Relaxed structures: Si2CGe

Films of Si2CGe with (11-20) faces were cut to different thicknesses. Each has the bulk's composition, and bare surfaces. Indices refer to the conventional cell of the ordered crystal (R3m). The in-plane lattice was held at the bulk's, and all atoms relaxed.

The (11-20) surface of Si2CGe (R3m), 3.6 Å film, relaxed in PBE (GPAW):
8
Lattice="6.2674 0.0019 0 -2.0218 5.8218 0 0 0 14.7774" pbc="T T F"
Si 0.949 3.806 6.017
C 4.985 0.808 6.942
Ge -0.876 2.674 7.192
Si 1.361 5.814 7.214
Si 2.372 2.903 7.563
Ge -1.887 5.585 7.586
C 3.974 3.719 7.835
Si 1.959 0.895 8.761

The (11-20) surface of Si2CGe (R3m), 5.3 Å film, relaxed in PBE (GPAW):
12
Lattice="6.2674 0.0019 0 -2.0218 5.8218 0 0 0 16.5548" pbc="T T F"
Si 1.222 3.464 5.994
Si 1.404 5.715 6.71
C 4.979 0.818 6.781
Ge 5.272 2.764 6.891
Ge 6.063 0.007 8.277
Si 2.004 0.923 8.277
Si 2.197 3.289 8.277
C 4.062 3.753 8.277
Ge 5.272 2.764 9.664
C 4.979 0.818 9.774
Si 1.404 5.715 9.845
Si 1.222 3.464 10.56

The (11-20) surface of Si2CGe (R3m), 7.1 Å film, relaxed in PBE (GPAW):
16
Lattice="6.2674 0.0019 0 -2.0218 5.8218 0 0 0 18.3323" pbc="T T F"
Si 1.218 3.509 5.898
Si 1.418 5.698 6.775
C 5.001 0.808 6.895
Ge -0.947 2.739 6.967
Si 2.247 3.149 8.064
C 4.075 3.689 8.231
Si 2.043 0.842 8.325
Ge 4.051 5.773 8.311
Ge 5.061 2.862 10.022
Si 1.032 3.752 10.007
C 5.086 0.778 10.101
Si 3.258 0.239 10.268
C 3.99 3.719 11.438
Ge -1.958 5.65 11.365
Si 2.429 2.787 11.558
Si 2.229 0.598 12.434
